Relaxed structures: GeO2

The amount of P in GeO2 was varied, by putting it in place of one O atom in cells of 24, 12 and 6 atoms. In each cell the atoms and the lattice relaxed.

P substituting for O in GeO2 (P42/mnm), 6.25% P, spin-polarized, relaxed in r2SCAN (VASP):
{"group": "Imm2", "cell": {"a": 6.32, "b": 11.716, "c": 6.53}, "sites": [["Ge", "2a", 0, 0, 0.0414], ["Ge", "2b", 0, 0.5, 0.9892], ["Ge", "4d", 0, 0.1377, 0.4862], ["Ge", "4d", 0, 0.2507, 0.9877], ["Ge", "4d", 0, 0.3768, 0.5016], ["O", "2a", 0, 0, 0.3097], ["O", "2b", 0, 0.5, 0.3082], ["O", "2b", 0, 0.5, 0.6885], ["O", "4d", 0, 0.2548, 0.6898], ["O", "4d", 0, 0.2563, 0.3057], ["O", "8e", 0.1892, 0.3739, 0.989], ["O", "8e", 0.1945, 0.1297, 0.0138], ["P", "2a", 0, 0, 0.7102]]}

P substituting for O in GeO2 (P42/mnm), 6.25% P, spin-polarized, relaxed in PBEsol (GPAW):
{"group": "Imm2", "cell": {"a": 6.345, "b": 11.784, "c": 6.558}, "sites": [["Ge", "2a", 0, 0, 0.043], ["Ge", "2b", 0, 0.5, 0.9902], ["Ge", "4d", 0, 0.1381, 0.4865], ["Ge", "4d", 0, 0.2507, 0.9875], ["Ge", "4d", 0, 0.377, 0.5009], ["O", "2a", 0, 0, 0.3128], ["O", "2b", 0, 0.5, 0.3072], ["O", "2b", 0, 0.5, 0.6881], ["O", "4d", 0, 0.2551, 0.6892], ["O", "4d", 0, 0.2567, 0.3045], ["O", "8e", 0.1894, 0.374, 0.9894], ["O", "8e", 0.1941, 0.1293, 0.0132], ["P", "2a", 0, 0, 0.711]]}
